Relaxed structures: TaNbP2

The Nb and Ta atoms of TaNbP2 were arranged in different patterns on the sites that they share. All patterns used one cell of 16 atoms with 8 of these sites, and the atoms and the lattice relaxed.

TaNbP2 (C2), relaxed in PBEsol (Quantum ESPRESSO):
{"group": "C2", "cell": {"a": 4.685, "b": 11.287, "c": 9.371, "beta": 90.01}, "sites": [["Nb", "4c", 0.0006, 0.9996, 0.7502], ["Nb", "4c", 0.2496, 0.2499, 0.625], ["P", "2a", 0, 0.0831, 0], ["P", "2b", 0, 0.082, 0.5], ["P", "4c", 0.0002, 0.5826, 0.7499], ["P", "4c", 0.2483, 0.3328, 0.8748], ["P", "4c", 0.2499, 0.8323, 0.625], ["Ta", "2a", 0, 0.5009, 0], ["Ta", "2b", 0, 0.5003, 0.5], ["Ta", "4c", 0.2479, 0.7503, 0.8753]]}

TaNbP2 (Pc), Pc order with 75% unlike pairs, relaxed in PBEsol (Quantum ESPRESSO):
{"group": "Pc", "cell": {"a": 4.686, "b": 4.686, "c": 6.108, "beta": 112.55}, "sites": [["Nb", "2a", 0.0012, 0.1252, 0.0012], ["P", "2a", 0.4183, 0.1248, 0.8354], ["P", "2a", 0.9167, 0.3749, 0.3354], ["Ta", "2a", 0.4987, 0.3754, 0.4994]]}

TaNbP2 (Pc), Pc order with 38% unlike pairs, relaxed in PBEsol (Quantum ESPRESSO):
{"group": "Pc", "cell": {"a": 4.684, "b": 9.368, "c": 6.114, "beta": 112.53}, "sites": [["Nb", "2a", 0.5017, 0.0626, 0.0014], ["Nb", "2a", 0.9984, 0.1878, 0.5008], ["P", "2a", 0.4166, 0.1873, 0.3358], ["P", "2a", 0.4185, 0.3122, 0.8349], ["P", "2a", 0.9158, 0.4374, 0.3339], ["P", "2a", 0.9192, 0.0624, 0.8369], ["Ta", "2a", 0.0018, 0.3129, 0], ["Ta", "2a", 0.4981, 0.4377, 0.4993]]}
